Relaxed structures: Pt5Al6

In Pt5Al6, every Pt atom was replaced by Co, Ni, Cu or Ru. Each began in the structure of Pt5Al6, and the atoms and the lattice relaxed within its symmetry.

Pt5Al6 (Immm), relaxed in BEEF-vdW (VASP):
{"group": "Immm", "cell": {"a": 4.256, "b": 6.301, "c": 12.778}, "sites": [["Al", "4h", 0, 0.2346, 0.5], ["Al", "8l", 0, 0.2578, 0.1587], ["Pt", "2a", 0, 0, 0], ["Pt", "4i", 0, 0, 0.3356], ["Pt", "4j", 0, 0.5, 0.326]]}

Pt5Al6 (Immm), relaxed in r2SCAN+rVV10 (our DFT code):
{"group": "Immm", "cell": {"a": 4.195, "b": 6.255, "c": 12.557}, "sites": [["Al", "4h", 0, 0.2331, 0.5], ["Al", "8l", 0, 0.2588, 0.1593], ["Pt", "2a", 0, 0, 0], ["Pt", "4i", 0, 0, 0.3335], ["Pt", "4j", 0, 0.5, 0.3282]]}

Pt5Al6 (Immm), relaxed in HSE06 (our DFT code):
{"group": "Immm", "cell": {"a": 4.193, "b": 6.297, "c": 12.53}, "sites": [["Al", "4h", 0, 0.2317, 0.5], ["Al", "8l", 0, 0.2597, 0.1593], ["Pt", "2a", 0, 0, 0], ["Pt", "4i", 0, 0, 0.3326], ["Pt", "4j", 0, 0.5, 0.3293]]}

Co5Al6 (Immm), relaxed in BEEF-vdW (VASP):
{"group": "Immm", "cell": {"a": 4.048, "b": 5.62, "c": 12.112}, "sites": [["Al", "4h", 0, 0.2362, 0.5], ["Al", "8l", 0, 0.2571, 0.1631], ["Co", "2a", 0, 0, 0], ["Co", "4i", 0, 0, 0.3272], ["Co", "4j", 0, 0.5, 0.3376]]}

Ni5Al6 (Immm), relaxed in BEEF-vdW (VASP):
{"group": "Immm", "cell": {"a": 4.051, "b": 5.827, "c": 12.075}, "sites": [["Al", "4h", 0, 0.2356, 0.5], ["Al", "8l", 0, 0.2577, 0.1611], ["Ni", "2a", 0, 0, 0], ["Ni", "4i", 0, 0, 0.3265], ["Ni", "4j", 0, 0.5, 0.3333]]}

Cu5Al6 (Immm), relaxed in BEEF-vdW (VASP):
{"group": "Immm", "cell": {"a": 4.155, "b": 6.065, "c": 12.419}, "sites": [["Al", "4h", 0, 0.2312, 0.5], ["Al", "8l", 0, 0.2605, 0.1599], ["Cu", "2a", 0, 0, 0], ["Cu", "4i", 0, 0, 0.3282], ["Cu", "4j", 0, 0.5, 0.3341]]}

Ru5Al6 (Immm), relaxed in PBEsol (our DFT code):
{"group": "Immm", "cell": {"a": 4.166, "b": 5.99, "c": 12.449}, "sites": [["Al", "4h", 0, 0.2463, 0.5], ["Al", "8l", 0, 0.2521, 0.1656], ["Ru", "2a", 0, 0, 0], ["Ru", "4i", 0, 0, 0.3353], ["Ru", "4j", 0, 0.5, 0.3356]]}

Ru5Al6 (Immm), relaxed in BEEF-vdW (VASP):
{"group": "Immm", "cell": {"a": 4.213, "b": 6.061, "c": 12.588}, "sites": [["Al", "4h", 0, 0.2512, 0.5], ["Al", "8l", 0, 0.2499, 0.1662], ["Ru", "2a", 0, 0, 0], ["Ru", "4i", 0, 0, 0.3379], ["Ru", "4j", 0, 0.5, 0.3338]]}

Ru5Al6 (Immm), relaxed in r2SCAN+rVV10 (our DFT code):
{"group": "Immm", "cell": {"a": 4.168, "b": 6.003, "c": 12.444}, "sites": [["Al", "4h", 0, 0.2537, 0.5], ["Al", "8l", 0, 0.2486, 0.1666], ["Ru", "2a", 0, 0, 0], ["Ru", "4i", 0, 0, 0.3385], ["Ru", "4j", 0, 0.5, 0.3332]]}

Ru5Al6 (Immm), relaxed in HSE06 (our DFT code):
{"group": "Immm", "cell": {"a": 4.16, "b": 6.011, "c": 12.431}, "sites": [["Al", "4h", 0, 0.2649, 0.5], ["Al", "8l", 0, 0.2434, 0.1683], ["Ru", "2a", 0, 0, 0], ["Ru", "4i", 0, 0, 0.3432], ["Ru", "4j", 0, 0.5, 0.3301]]}

Cu5Al6 (Immm), held on the lattice of Pt5Al6, relaxed in r2SCAN (our DFT code):
{"group": "Immm", "cell": {"a": 4.208, "b": 6.26, "c": 12.605}, "sites": [["Al", "4h", 0, 0.2358, 0.5], ["Al", "8l", 0, 0.2558, 0.1625], ["Cu", "2a", 0, 0, 0], ["Cu", "4i", 0, 0, 0.3305], ["Cu", "4j", 0, 0.5, 0.3329]]}

Cu5Al6 (Immm), held on the lattice of Pt5Al6, relaxed in PBEsol (our DFT code):
{"group": "Immm", "cell": {"a": 4.198, "b": 6.26, "c": 12.553}, "sites": [["Al", "4h", 0, 0.2352, 0.5], ["Al", "8l", 0, 0.2565, 0.162], ["Cu", "2a", 0, 0, 0], ["Cu", "4i", 0, 0, 0.3295], ["Cu", "4j", 0, 0.5, 0.3326]]}

Cu5Al6 (Immm), held on the lattice of Pt5Al6, relaxed in BEEF-vdW (VASP):
{"group": "Immm", "cell": {"a": 4.256, "b": 6.301, "c": 12.779}, "sites": [["Al", "4h", 0, 0.2322, 0.5], ["Al", "8l", 0, 0.2585, 0.1612], ["Cu", "2a", 0, 0, 0], ["Cu", "4i", 0, 0, 0.3294], ["Cu", "4j", 0, 0.5, 0.3335]]}

Cu5Al6 (Immm), held on the lattice of Pt5Al6, relaxed in r2SCAN+rVV10 (our DFT code):
{"group": "Immm", "cell": {"a": 4.195, "b": 6.255, "c": 12.557}, "sites": [["Al", "4h", 0, 0.2355, 0.5], ["Al", "8l", 0, 0.2561, 0.1624], ["Cu", "2a", 0, 0, 0], ["Cu", "4i", 0, 0, 0.3302], ["Cu", "4j", 0, 0.5, 0.333]]}

Cu5Al6 (Immm), held on the lattice of Pt5Al6, relaxed in HSE06 (our DFT code):
{"group": "Immm", "cell": {"a": 4.188, "b": 6.311, "c": 12.513}, "sites": [["Al", "4h", 0, 0.2312, 0.5], ["Al", "8l", 0, 0.2587, 0.1611], ["Cu", "2a", 0, 0, 0], ["Cu", "4i", 0, 0, 0.3287], ["Cu", "4j", 0, 0.5, 0.3334]]}
